Ba2GeSe2S2 (P21/m)

Ba2GeSe2S2 was modelled from Ba2GeSe2Te2 (P21/m) by replacing Te by S.

Structure relaxed by r2SCAN in the program VASP. Also run on that structure: the hybrid HSE06@PBE (GPAW). Relaxed separately: PBEsol (VASP) and the machine-learned potential MACE-MPA-0.

Computing times, on virtual CPUs of a shared server
Method | k-points | One run
r2SCAN (VASP) | 4×4×3 | not given
r2SCAN (GPAW) | 4×4×3 | 9 min on 8 CPUs
PBEsol (VASP) | 4×4×3 | not given
GLLB-SC (GPAW) | 4×4×3 | 4.8 min on 4 CPUs
HSE06@PBE (GPAW) | 2×2×2 | 2.5 min on 4 CPUs
MACE-MPA-0 | n/a | under 1 s on 1 CPU
One run is the wall time to compute the 14-atom cell from scratch, at fixed geometry with those k-points, plus any analysis of its bands, orbitals and charges, which differs between methods.

The formation energy's elemental references include the S8 molecule.

The crystal is monoclinic (P21/m). Its primitive cell in extended XYZ format, in Å:
14
Lattice="6.7983 0 -0.128 0 7.1141 0 -2.8545 0 8.6444" pbc="T T T"
Ge 0.599 1.779 2.438
Ge 3.345 5.336 6.078
Se 6.068 3.628 1.772
Se -2.124 0.071 6.744
Se -2.124 3.486 6.744
Se 6.068 7.043 1.772
S 2.445 1.779 1.212
S 0.927 1.779 4.645
S 3.017 5.336 3.872
S 1.499 5.336 7.304
Ba 2.067 1.779 7.809
Ba 4.063 1.779 3.852
Ba -0.12 5.336 4.664
Ba 1.877 5.336 0.707

Property | Method and value
Band gap (eV) | r2SCAN gives 2.22, HSE06@PBE gives 2.71, PBEsol gives 1.56
Formation energy (eV/atom) | r2SCAN gives −1.641, PBEsol gives −1.426, MACE-MPA-0 gives −1.401
Volume per atom (Å³) | r2SCAN gives 29.68, PBEsol gives 28.15, MACE-MPA-0 gives 30.62

In r2SCAN the gap is nearly direct; the valence edge is mainly Se p; the conduction edge is mainly Ge s and Se p.

At 0 K, MACE-MPA-0 finds it unstable, with imaginary vibration at the zone centre (down to 42i cm⁻¹).